Relaxed structures: SrCaRu2O6

In SrCaRu2O6, every Ru atom was replaced by Hf or Ta. Each began in the structure of SrCaRu2O6, and the atoms and the lattice relaxed within its symmetry.

SrCaHf2O6 (Amm2), relaxed in PBEsol (Quantum ESPRESSO):
{"group": "Amm2", "cell": {"a": 7.647, "b": 3.16, "c": 10.497}, "sites": [["Ca", "2b", 0.5, 0, 0.7355], ["Hf", "4c", 0.2544, 0, 0.9989], ["O", "2a", 0, 0, 0.9349], ["O", "2b", 0.5, 0, 0.079], ["O", "4c", 0.2008, 0, 0.6248], ["O", "4c", 0.3111, 0, 0.373], ["Sr", "2a", 0, 0, 0.2572]]}

SrCaTa2O6 (Amm2), held on the lattice of SrCaRu2O6, relaxed in PBEsol (Quantum ESPRESSO):
{"group": "Amm2", "cell": {"a": 7.3, "b": 3.175, "c": 9.783}, "sites": [["Ca", "2b", 0.5, 0, 0.746], ["O", "2a", 0, 0, 0.9465], ["O", "2b", 0.5, 0, 0.0888], ["O", "4c", 0.2059, 0, 0.625], ["O", "4c", 0.311, 0, 0.3655], ["Sr", "2a", 0, 0, 0.248], ["Ta", "4c", 0.2623, 0, 0.9948]]}
